Relaxed structures: Ni2MnGe

In Ni2MnGe, every Mn atom was replaced by Al or Ru. Each began in the structure of Ni2MnGe, and the atoms and the lattice relaxed within its symmetry.

Ni2MnGe (Fm-3m), spin-polarized, relaxed in PW91 (GPAW):
{"group": "Fm-3m", "cell": {"a": 5.808}, "sites": [["Ge", "4a", 0, 0, 0], ["Mn", "4b", 0, 0, 0.5], ["Ni", "8c", 0.25, 0.25, 0.25]]}

Ni2AlGe (Fm-3m), relaxed in PW91 (GPAW):
{"group": "Fm-3m", "cell": {"a": 5.832}, "sites": [["Al", "4b", 0, 0, 0.5], ["Ge", "4a", 0, 0, 0], ["Ni", "8c", 0.25, 0.25, 0.25]]}

Ni2RuGe (Fm-3m), spin-polarized, unstable to distortion according to a learned potential, relaxed in PBE (VASP):
{"group": "Fm-3m", "cell": {"a": 5.853}, "sites": [["Ge", "4a", 0, 0, 0], ["Ni", "8c", 0.25, 0.25, 0.25], ["Ru", "4b", 0, 0, 0.5]]}

Ni2RuGe (Fm-3m), spin-polarized, unstable to distortion according to a learned potential, relaxed in PW91 (GPAW):
{"group": "Fm-3m", "cell": {"a": 5.856}, "sites": [["Ge", "4a", 0, 0, 0], ["Ni", "8c", 0.25, 0.25, 0.25], ["Ru", "4b", 0, 0, 0.5]]}

Ni2AlGe (Fm-3m), held on the lattice of Ni2MnGe, spin-polarized, relaxed in PBE (VASP):
{"group": "Fm-3m", "cell": {"a": 5.807}, "sites": [["Al", "4b", 0, 0, 0.5], ["Ge", "4a", 0, 0, 0], ["Ni", "8c", 0.25, 0.25, 0.25]]}

Ni2AlGe (Fm-3m), held on the lattice of Ni2MnGe, spin-polarized, relaxed in PW91 (GPAW):
{"group": "Fm-3m", "cell": {"a": 5.808}, "sites": [["Al", "4b", 0, 0, 0.5], ["Ge", "4a", 0, 0, 0], ["Ni", "8c", 0.25, 0.25, 0.25]]}
